Tetragonal Zr2Ti2AsSb from first principles

Zr2Ti2AsSb was derived from Zr2Ti2BiSb (I4mm) by replacing Bi by As.

Method
The DFT code relaxed the cell in r2SCAN, with the DFT code's soft PAW datasets, plane waves to 500 eV, Gaussian smearing of 0.1 eV. A copy was also relaxed with the hybrid HSE12s, PBEsol and the machine-learned potential PET-OMAD-S.

Computing times, on virtual CPUs of a shared AMD EPYC server
Method | k-points | One run
r2SCAN | 10×10×10 | 90 s on 1 CPU
PBEsol | 10×10×10 | 54 s on 1 CPU
r2SCAN+SOC | 10×10×10 | 2.3 min on 4 CPUs
HSE12s | 8×8×8 | 63 s on 8 CPUs
PET-OMAD-S | n/a | under 1 s on 1 CPU
PBEsol+DMFT (w2dynamics) | 10×10×10 | not given
One run is the wall time to compute the 6-atom cell from scratch, at fixed geometry with those k-points, plus any analysis of its bands, orbitals and charges, which differs between methods. DMFT's k-points and times are for primitive cells, which can have fewer atoms, and one run covers its bands and all the iterations of its loop.

HSE12s tends to make a metal's bands too wide and its moments too large, so a GGA is often nearer to measurement. HSE12s is a refit of the screened hybrid HSE06, with more exact exchange of half the range. The density of states is a broadened average over interpolated bands, and can be 20% or more from the value at the Fermi level itself.

Structure
data_Zr2Ti2AsSb
_symmetry_space_group_name_H-M 'I4mm'
_symmetry_Int_Tables_number 107
_cell_length_a 3.874
_cell_length_b 3.874
_cell_length_c 15.303
_cell_angle_alpha 90
_cell_angle_beta 90
_cell_angle_gamma 90
loop_
_atom_site_label
_atom_site_fract_x
_atom_site_fract_y
_atom_site_fract_z
Ti1 0 0.5 0.3182
Zr1 0 0 0.0096
Zr2 0 0 0.6489
Sb1 0 0 0.4529
As1 0 0 0.1943

Properties
Property | r2SCAN | HSE12s | PBEsol | PET-OMAD-S
Formation energy (eV/atom) | −0.905 | n/a | −0.869 | −0.869
Volume per atom (Å³) | 19.14 | 18.87 | 18.58 | 18.61
Bulk modulus (GPa) | n/a | n/a | 136 | 120
Density of states at E_F (states/eV per atom) | 0.56 | 0.44 | 0.59 | n/a
Shear modulus (GPa) | n/a | n/a | 64 | 49
Debye temperature from elasticity (K) | n/a | n/a | 377 | 330
Highest phonon at Γ (cm⁻¹) | 324 | n/a | 326 | 304

It has no band gap in r2SCAN, and the states at the Fermi level are mainly Ti d and Zr d. It has none in HSE12s either. Dynamical mean-field theory (PBEsol+DMFT in w2dynamics; U = 3.7 eV and J = 0.57 eV on Ti d; a static U of 2 eV on As p and 2 eV on Sb p) describes the paramagnet at 600 K. Such results depend on U and J, and some true Mott insulators stay metals. The paramagnet is a Fermi liquid. It has a mass enhancement of 1.2 and no large unscreened d moment.

Stability
At 0 K, r2SCAN finds no imaginary vibration at the zone centre, though PET-OMAD-S finds it unstable, with imaginary vibration in a supercell of 24 atoms (down to 53i cm⁻¹).